Relaxed structures: IrPt2NiSi4

Hydrostatic pressure was applied to IrPt2NiSi4. The atoms and the lattice relaxed at each pressure.

IrPt2NiSi4 (Pm), at 4 GPa, relaxed in PBE (VASP):
{"group": "Pm", "cell": {"a": 5.408, "b": 3.503, "c": 5.957, "beta": 90.03}, "sites": [["Ir", "1a", 0.502, 0, 0.307], ["Ni", "1b", 0.9982, 0.5, 0.7996], ["Pt", "1a", 0.0053, 0, 0.1838], ["Pt", "1b", 0.4962, 0.5, 0.6997], ["Si", "1a", 0.1715, 0, 0.5865], ["Si", "1a", 0.6806, 0, 0.9197], ["Si", "1b", 0.324, 0.5, 0.0783], ["Si", "1b", 0.8222, 0.5, 0.4254]]}

IrPt2NiSi4 (Pm), at 8 GPa, relaxed in PBE (VASP):
{"group": "Pm", "cell": {"a": 5.379, "b": 3.476, "c": 5.923, "beta": 90.01}, "sites": [["Ir", "1a", 0.5031, 0, 0.6925], ["Ni", "1b", 0.9966, 0.5, 0.1991], ["Pt", "1a", 0.0064, 0, 0.8169], ["Pt", "1b", 0.4948, 0.5, 0.3013], ["Si", "1a", 0.1697, 0, 0.4133], ["Si", "1a", 0.6808, 0, 0.0807], ["Si", "1b", 0.3247, 0.5, 0.9223], ["Si", "1b", 0.8237, 0.5, 0.5738]]}

IrPt2NiSi4 (Pm), at 16 GPa, relaxed in PBE (VASP):
{"group": "Pm", "cell": {"a": 5.327, "b": 3.43, "c": 5.863, "beta": 90.08}, "sites": [["Ir", "1a", 0.5051, 0, 0.6918], ["Ni", "1b", 0.9942, 0.5, 0.1971], ["Pt", "1a", 0.0083, 0, 0.8181], ["Pt", "1b", 0.4924, 0.5, 0.3028], ["Si", "1a", 0.1669, 0, 0.4128], ["Si", "1a", 0.681, 0, 0.0814], ["Si", "1b", 0.326, 0.5, 0.9234], ["Si", "1b", 0.8261, 0.5, 0.5725]]}
